Relaxed structures: Ru2PdNiSiGe3

The Si and Ge atoms of Ru2PdNiSiGe3 were arranged in different patterns on the sites that they share. All patterns used one cell of 16 atoms with 8 of these sites, and the atoms and the lattice relaxed.

Ru2PdNiSiGe3 (P1), P1 order with 50% unlike pairs, relaxed in PBEsol:
16
Lattice="-0.0003 -6.2326 0.003 5.7072 -3.116 -0.0071 -0.0099 3.1133 6.3739" pbc="T T T"
Si 3.826 -6.248 0.367
Ge 3.862 -3.107 0.38
Pd 5.624 -7.74 1.245
Pd 5.596 -4.729 1.275
Ru 2.827 -4.726 1.985
Ru 2.809 -1.509 1.979
Ge 1.095 -3.117 2.892
Ge 1.036 -0.001 2.888
Si 4.572 -4.688 3.655
Ge 4.596 -1.548 3.701
Ru 2.889 -3.177 4.502
Ru 2.859 0.058 4.472
Ni 5.681 -6.152 5.114
Ni 5.637 -3.196 5.139
Ge 1.751 -1.561 6.002
Ge 1.677 1.559 6.019
